Relaxed structures: BAs

Films of BAs with (110) faces were cut to different thicknesses. Each has the bulk's composition, and bare surfaces. The in-plane lattice was held at the bulk's, and all atoms relaxed.

The (110) surface of BAs (F-43m), 5.1 Å film, relaxed in r2SCAN (VASP):
6
Lattice="4.7866 0 0 0 3.3846 0 0 0 16.3784" pbc="T T F"
As 2.412 1.692 6.298
B 3.419 0 6.836
As 0.151 0 8.189
B 1.351 1.692 8.189
B 3.419 0 9.543
As 2.412 1.692 10.08

The (110) surface of BAs (F-43m), 8.4 Å film, relaxed in r2SCAN (VASP):
10
Lattice="4.7866 0 0 0 3.3846 0 0 0 19.7568" pbc="T T F"
As 2.375 1.692 6.316
B 3.373 0 6.86
As 0.095 0 8.176
B 1.272 1.692 8.167
B 3.654 0 9.878
As 2.459 1.692 9.878
As 0.095 0 11.581
B 1.272 1.692 11.59
B 3.373 0 12.897
As 2.375 1.692 13.44

The (110) surface of BAs (F-43m), 8.4 Å film, relaxed in PBEsol (GPAW):
10
Lattice="4.7745 0 0 0 3.3761 0 0 0 19.7568" pbc="T T F"
As 2.36 1.688 6.321
B 3.357 0 6.876
As 0.101 0 8.18
B 1.276 1.688 8.172
B 3.649 0 9.878
As 2.457 1.688 9.878
As 0.101 0 11.577
B 1.276 1.688 11.585
B 3.357 0 12.881
As 2.36 1.688 13.436

The (110) surface of BAs (F-43m), 11.8 Å film, relaxed in r2SCAN (VASP):
14
Lattice="4.7866 0 0 0 3.3846 0 0 0 23.1352" pbc="T T F"
As 2.356 1.692 6.317
B 3.354 0 6.86
As 0.073 0 8.177
B 1.248 1.692 8.165
B 3.635 0 9.885
As 2.441 1.692 9.864
As 0.055 0 11.568
B 1.251 1.692 11.568
B 3.635 0 13.25
As 2.441 1.692 13.271
As 0.073 0 14.958
B 1.248 1.692 14.971
B 3.354 0 16.276
As 2.356 1.692 16.818

The (110) surface of BAs (F-43m), 15.2 Å film, relaxed in r2SCAN (VASP):
18
Lattice="4.7866 0 0 0 3.3846 0 0 0 26.5135" pbc="T T F"
As 2.345 1.692 6.316
B 3.342 0 6.858
As 0.062 0 8.175
B 1.236 1.692 8.163
B 3.624 0 9.883
As 2.43 1.692 9.861
As 0.043 0 11.566
B 1.239 1.692 11.562
B 3.629 0 13.257
As 2.434 1.692 13.257
As 0.043 0 14.947
B 1.239 1.692 14.951
B 3.624 0 16.63
As 2.43 1.692 16.653
As 0.062 0 18.338
B 1.236 1.692 18.351
B 3.342 0 19.656
As 2.345 1.692 20.197

The (110) surface of BAs (F-43m), 15.2 Å film, relaxed in PBEsol (GPAW):
18
Lattice="4.7745 0 0 0 3.3761 0 0 0 26.5135" pbc="T T F"
As 2.327 1.688 6.328
B 3.324 0 6.881
As 0.064 0 8.186
B 1.236 1.688 8.176
B 3.617 0 9.89
As 2.427 1.688 9.867
As 0.046 0 11.57
B 1.239 1.688 11.566
B 3.623 0 13.257
As 2.431 1.688 13.257
As 0.046 0 14.944
B 1.239 1.688 14.948
B 3.617 0 16.623
As 2.427 1.688 16.647
As 0.064 0 18.327
B 1.236 1.688 18.338
B 3.324 0 19.633
As 2.327 1.688 20.185
